Relaxed structures: Ge7Si5

One point defect at a time was put into Ge7Si5: Si vacancy (next to 4 Ge); Ge vacancy (next to 2 Ge and 2 Si). The perfect cell has 36 atoms. Its lattice was held, and the atoms relaxed.

Ge7Si5 (P1), relaxed in PBEsol:
36
Lattice="3.7363 -2.7806 7.4628 -2.4869 5.5618 7.461 -6.2251 -8.3438 -0.0017" pbc="T T T"
Si -0.62 0.481 1.858
Ge -4.987 -9.241 2.505
Si -3.107 -2.311 3.118
Ge -1.244 -3.694 3.73
Ge -1.243 1.868 3.73
Si -5.606 -5.092 4.341
Si 0.619 -2.31 4.343
Ge -3.726 -6.46 4.955
Ge -3.725 -0.898 4.955
Si -1.869 -5.08 5.602
Si -1.868 0.482 5.602
Ge -6.248 -3.715 6.187
Ge -0.024 -0.933 6.189
Ge -4.327 -7.91 6.839
Ge -4.326 -2.348 6.839
Si -2.488 -9.323 7.461
Si -2.488 -3.761 7.461
Si -2.487 1.801 7.461
Ge -0.65 -7.91 8.083
Ge -0.65 -2.348 8.083
Ge -0.649 3.214 8.083
Ge -4.952 -6.496 8.733
Ge 1.273 -3.714 8.735
Ge -4.951 -0.934 8.733
Si -3.108 -5.081 9.319
Si -3.107 0.481 9.319
Ge -1.25 -6.459 9.968
Ge -1.25 -0.897 9.968
Si -5.594 -2.311 10.579
Si 0.63 0.471 10.58
Ge -3.731 -3.694 11.191
Si -1.869 -2.311 11.804
Ge 0.012 1.884 12.417
Si -4.357 -5.08 13.063
Ge -2.512 -0.934 13.65
Ge -0.59 0.433 14.302

A neutral Si vacancy (next to 4 Ge) in Ge7Si5 (P1), 36-atom cell, relaxed in PBEsol:
35
Lattice="3.7363 -2.7806 7.4628 -2.4869 5.5618 7.461 -6.2251 -8.3438 -0.0017" pbc="T T T"
Si -0.624 0.47 1.85
Ge -4.979 -9.242 2.537
Si -3.118 -2.274 3.131
Ge -1.24 1.857 3.744
Ge -1.261 -3.689 3.755
Si -5.601 -5.074 4.29
Si 0.61 -2.317 4.397
Ge -3.91 -0.739 4.829
Ge -3.731 -6.436 4.942
Si -1.831 -5.116 5.607
Si -1.925 0.458 5.598
Ge -6.233 -3.696 6.175
Ge -0.059 -0.923 6.266
Ge -4.3 -2.293 6.753
Ge -4.329 -7.877 6.86
Si -2.48 -9.316 7.463
Si -2.472 -3.765 7.463
Si -2.487 1.76 7.489
Ge -0.593 -7.876 7.918
Ge -0.656 3.217 8.084
Ge -0.694 -2.329 8.224
Ge 1.258 -3.759 8.689
Ge -4.941 -0.936 8.713
Ge -4.959 -6.478 8.787
Si -3.104 -4.988 9.401
Si -3.078 0.428 9.389
Ge -1.22 -6.435 9.88
Ge -1.311 -1.038 10.325
Si -5.556 -2.312 10.592
Si 0.609 0.443 10.614
Ge -3.57 -3.525 11.329
Ge 0.031 1.875 12.437
Si -4.341 -5.045 13.057
Ge -2.454 -1.17 13.16
Ge -0.653 0.323 14.237

A neutral Ge vacancy (next to 2 Ge and 2 Si) in Ge7Si5 (P1), 36-atom cell, relaxed in PBEsol:
35
Lattice="3.7363 -2.7806 7.4628 -2.4869 5.5618 7.461 -6.2251 -8.3438 -0.0017" pbc="T T T"
Si -0.583 0.507 1.802
Ge -4.984 -9.238 2.506
Si -3.09 -2.334 3.127
Ge -1.232 1.845 3.72
Ge -1.236 -3.782 3.846
Si -5.558 -5.09 4.241
Si 0.618 -2.334 4.371
Ge -3.679 -6.441 4.972
Ge -3.75 -0.88 4.953
Si -1.865 0.467 5.623
Si -1.712 -5.259 5.783
Ge -6.225 -3.698 6.117
Ge -0.044 -0.969 6.26
Ge -4.344 -7.912 6.833
Ge -4.299 -2.349 6.835
Si -2.434 -9.25 7.421
Ge -0.56 -7.591 7.487
Si -2.474 -3.798 7.491
Si -2.536 1.804 7.463
Ge -0.667 3.226 8.041
Ge -0.659 -2.39 8.213
Ge -5.029 -0.822 8.627
Ge -4.958 -6.485 8.747
Ge 1.321 -3.806 8.665
Si -3.121 0.474 9.346
Si -3.094 -5.056 9.377
Ge -1.179 -6.484 9.786
Ge -1.31 -0.932 10.154
Si -5.606 -2.247 10.533
Si 0.615 0.468 10.601
Ge -3.711 -3.61 11.246
Si -1.938 -2.173 12.23
Ge -0.017 1.822 12.476
Si -4.387 -5.072 13.062
Ge -0.835 0.197 14.185
